Crystal record: BaCaMgAu2 (I-4m2)

The starting structure is a calculated one from the Alexandria database (agm005010700).

How was it computed?
We optimised the atoms and lattice with plane-wave r2SCAN in our DFT code, keeping the symmetry. For comparison we relaxed it with PBEsol (our DFT code).

Computing times, on virtual CPUs of a shared AMD EPYC server
Method | k-points | One run
r2SCAN (our DFT code) | 8×8×8 | 1.7 min on 1 CPU
PBEsol (our DFT code) | 8×8×8 | 53 s on 1 CPU
MS2 (VASP) | 8×8×8 | not given
HSE06 (our DFT code) | 7×7×7 | 1.8 min on 6 CPUs
HSE12s (our DFT code) | 7×7×7 | 93 s on 6 CPUs
One run is the wall time to compute the 5-atom cell from scratch, at fixed geometry with those k-points, plus any analysis of its bands, orbitals and charges, which differs between methods.

The plasma energy is the unscreened one, from the bands' slopes on the Fermi surface, which was sampled on a fine grid of its own, and not on the k-mesh. It is not the plasmon's energy, which is shifted by transitions between bands. Among metals that have been measured, Drude fits to optical data mostly come within 10% of such values for simple and noble metals. They are up to about 40% lower for transition metals and their compounds, and lower still for strongly correlated ones. The mean over directions is a root mean square. Spin-orbit coupling can matter with Au: in tests on metals with 5d elements, it lowered the plasma energy by 5% typically and 17% at most. The resistivity is only the part that phonons cause in a perfect, ordered crystal, by the Boltzmann equation with harmonic phonons and no thermal expansion. In tests, half of 74 compounds measured 1.1 to 2 times r2SCAN's value, or 1.2 to 2.1 times PBEsol's, in part from their defects. A quarter measured more, carbides often several times as much, and a few about a third less than was computed. Spin-orbit coupling is left out, and can matter with Au: in tests with Ta, W, Re, Ir and Pt, leaving it out put the resistivity 4 to 36% low. The mean over directions is the inverse of the mean conductivity, and is near a polycrystal's value.

What does the calculation predict?
Formation energy (eV/atom): r2SCAN gives −0.648, PBEsol gives −0.589
Volume per atom (Å³): r2SCAN gives 28.05, PBEsol gives 27.06
Resistivity from phonons at 300 K (mean over directions), in μΩ cm: r2SCAN gives 36.7, PBEsol gives 32.2
Drude plasma energy (mean over directions), in eV: r2SCAN gives 3.77, PBEsol gives 3.90

It has no band gap in r2SCAN. It has none in HSE06 or HSE12s either. r2SCAN-L in the program VASP has no result, as it failed a test of convergence.

What is known of its stability?
At 0 K, r2SCAN finds no imaginary vibration in a supercell of 135 atoms.

Where are the atoms?
data_BaCaMgAu2
_symmetry_space_group_name_H-M 'I-4m2'
_symmetry_Int_Tables_number 119
_cell_length_a 4.63
_cell_length_b 4.63
_cell_length_c 13.087
_cell_angle_alpha 90
_cell_angle_beta 90
_cell_angle_gamma 90
loop_
_atom_site_label
_atom_site_fract_x
_atom_site_fract_y
_atom_site_fract_z
Mg1 0.5 0 0.25
Ca1 0 0.5 0.25
Ba1 0 0 0
Au1 0 0 0.3895